Relaxed structures: Rh2NiZn4

In Rh2NiZn4, one Zn atom in 16 was replaced by Al, Ga or Au. All runs used one cell of 28 atoms, in which the atoms and the lattice relaxed.

Rh2NiZn4 (I4/mmm), relaxed in PBEsol:
{"group": "I4/mmm", "cell": {"a": 5.717, "c": 5.988}, "sites": [["Ni", "2a", 0, 0, 0], ["Rh", "4c", 0, 0.5, 0], ["Zn", "8f", 0.25, 0.25, 0.25]]}

Rh2NiZn4 (I4/mmm), relaxed in r2SCAN+SOC:
{"group": "I4/mmm", "cell": {"a": 5.737, "c": 6.013}, "sites": [["Ni", "2a", 0, 0, 0], ["Rh", "4c", 0, 0.5, 0], ["Zn", "8f", 0.25, 0.25, 0.25]]}

Al substituting for Zn in Rh2NiZn4 (I4/mmm), 1 in 16, relaxed in r2SCAN:
{"group": "C2/m", "cell": {"a": 14.496, "b": 8.107, "c": 8.138, "beta": 124.14}, "sites": [["Al", "2c", 0, 0, 0.5], ["Ni", "4i", 0.1244, 0, 0.3751], ["Ni", "4i", 0.1247, 0.5, 0.874], ["Rh", "8j", 0.1234, 0.2463, 0.6233], ["Rh", "8j", 0.1257, 0.2492, 0.1259], ["Zn", "2a", 0, 0, 0], ["Zn", "2b", 0, 0.5, 0], ["Zn", "2d", 0, 0.5, 0.5], ["Zn", "4e", 0.25, 0.25, 0], ["Zn", "4f", 0.25, 0.25, 0.5], ["Zn", "4i", 0.2486, 0.5, 0.2485], ["Zn", "4i", 0.2491, 0.5, 0.75], ["Zn", "8j", 0, 0.2513, 0.2483]]}

Al substituting for Zn in Rh2NiZn4 (I4/mmm), 1 in 16, relaxed in PBEsol:
{"group": "C2/m", "cell": {"a": 14.439, "b": 8.083, "c": 8.111, "beta": 124.17}, "sites": [["Al", "2a", 0, 0, 0], ["Ni", "4i", 0.1245, 0, 0.3741], ["Ni", "4i", 0.1248, 0.5, 0.8753], ["Rh", "8j", 0.1235, 0.2465, 0.1236], ["Rh", "8j", 0.1256, 0.2492, 0.6255], ["Zn", "2b", 0, 0.5, 0], ["Zn", "2c", 0, 0, 0.5], ["Zn", "2d", 0, 0.5, 0.5], ["Zn", "4e", 0.25, 0.25, 0], ["Zn", "4f", 0.25, 0.25, 0.5], ["Zn", "4i", 0.2485, 0.5, 0.7482], ["Zn", "4i", 0.249, 0.5, 0.2481], ["Zn", "8j", 0.0002, 0.2517, 0.2519]]}

Ga substituting for Zn in Rh2NiZn4 (I4/mmm), 1 in 16, relaxed in r2SCAN:
{"group": "C2/m", "cell": {"a": 14.494, "b": 8.114, "c": 8.135, "beta": 124.09}, "sites": [["Ga", "2c", 0, 0, 0.5], ["Ni", "4i", 0.1238, 0, 0.375], ["Ni", "4i", 0.1252, 0.5, 0.8743], ["Rh", "8j", 0.1237, 0.2463, 0.6242], ["Rh", "8j", 0.1256, 0.2487, 0.1255], ["Zn", "2a", 0, 0, 0], ["Zn", "2b", 0, 0.5, 0], ["Zn", "2d", 0, 0.5, 0.5], ["Zn", "4e", 0.25, 0.25, 0], ["Zn", "4f", 0.25, 0.25, 0.5], ["Zn", "4i", 0.2474, 0.5, 0.2484], ["Zn", "4i", 0.2484, 0.5, 0.7471], ["Zn", "8j", 0.0007, 0.2539, 0.2486]]}

Ga substituting for Zn in Rh2NiZn4 (I4/mmm), 1 in 16, relaxed in PBEsol:
{"group": "C2/m", "cell": {"a": 14.438, "b": 8.089, "c": 8.109, "beta": 124.13}, "sites": [["Ga", "2c", 0, 0, 0.5], ["Ni", "4i", 0.1238, 0, 0.3747], ["Ni", "4i", 0.1253, 0.5, 0.8745], ["Rh", "8j", 0.1238, 0.2464, 0.6243], ["Rh", "8j", 0.1255, 0.2486, 0.1254], ["Zn", "2a", 0, 0, 0], ["Zn", "2b", 0, 0.5, 0], ["Zn", "2d", 0, 0.5, 0.5], ["Zn", "4e", 0.25, 0.25, 0], ["Zn", "4f", 0.25, 0.25, 0.5], ["Zn", "4i", 0.2473, 0.5, 0.2488], ["Zn", "4i", 0.2483, 0.5, 0.747], ["Zn", "8j", 0.0008, 0.2542, 0.2488]]}

Au substituting for Zn in Rh2NiZn4 (I4/mmm), 1 in 16, relaxed in r2SCAN:
{"group": "C2/m", "cell": {"a": 14.532, "b": 8.193, "c": 8.091, "beta": 123.66}, "sites": [["Au", "2d", 0, 0.5, 0.5], ["Ni", "4i", 0.126, 0, 0.3749], ["Ni", "4i", 0.1275, 0.5, 0.8832], ["Rh", "8j", 0.1238, 0.2469, 0.1238], ["Rh", "8j", 0.1293, 0.2382, 0.6293], ["Zn", "2a", 0, 0, 0], ["Zn", "2b", 0, 0.5, 0], ["Zn", "2c", 0, 0, 0.5], ["Zn", "4e", 0.25, 0.25, 0], ["Zn", "4f", 0.25, 0.25, 0.5], ["Zn", "4i", 0.243, 0.5, 0.2485], ["Zn", "4i", 0.2461, 0.5, 0.7447], ["Zn", "8j", 0.0005, 0.252, 0.2532]]}

Au substituting for Zn in Rh2NiZn4 (I4/mmm), 1 in 16, relaxed in PBEsol:
{"group": "C2/m", "cell": {"a": 14.47, "b": 8.164, "c": 8.071, "beta": 123.75}, "sites": [["Au", "2d", 0, 0.5, 0.5], ["Ni", "4i", 0.1258, 0, 0.3747], ["Ni", "4i", 0.1275, 0.5, 0.8831], ["Rh", "8j", 0.1238, 0.2468, 0.1238], ["Rh", "8j", 0.1291, 0.2385, 0.6291], ["Zn", "2a", 0, 0, 0], ["Zn", "2b", 0, 0.5, 0], ["Zn", "2c", 0, 0, 0.5], ["Zn", "4e", 0.25, 0.25, 0], ["Zn", "4f", 0.25, 0.25, 0.5], ["Zn", "4i", 0.2428, 0.5, 0.2492], ["Zn", "4i", 0.2458, 0.5, 0.7438], ["Zn", "8j", 0.0007, 0.2526, 0.2533]]}

Au substituting for Zn in Rh2NiZn4 (I4/mmm), 1 in 16, relaxed in r2SCAN+SOC:
{"group": "C2/m", "cell": {"a": 14.526, "b": 8.193, "c": 8.095, "beta": 123.7}, "sites": [["Au", "2d", 0, 0.5, 0.5], ["Ni", "4i", 0.126, 0, 0.375], ["Ni", "4i", 0.1273, 0.5, 0.8828], ["Rh", "8j", 0.1238, 0.2469, 0.1239], ["Rh", "8j", 0.1291, 0.2385, 0.629], ["Zn", "2a", 0, 0, 0], ["Zn", "2b", 0, 0.5, 0], ["Zn", "2c", 0, 0, 0.5], ["Zn", "4e", 0.25, 0.25, 0], ["Zn", "4f", 0.25, 0.25, 0.5], ["Zn", "4i", 0.2431, 0.5, 0.2482], ["Zn", "4i", 0.246, 0.5, 0.7443], ["Zn", "8j", 0.0006, 0.2524, 0.2532]]}
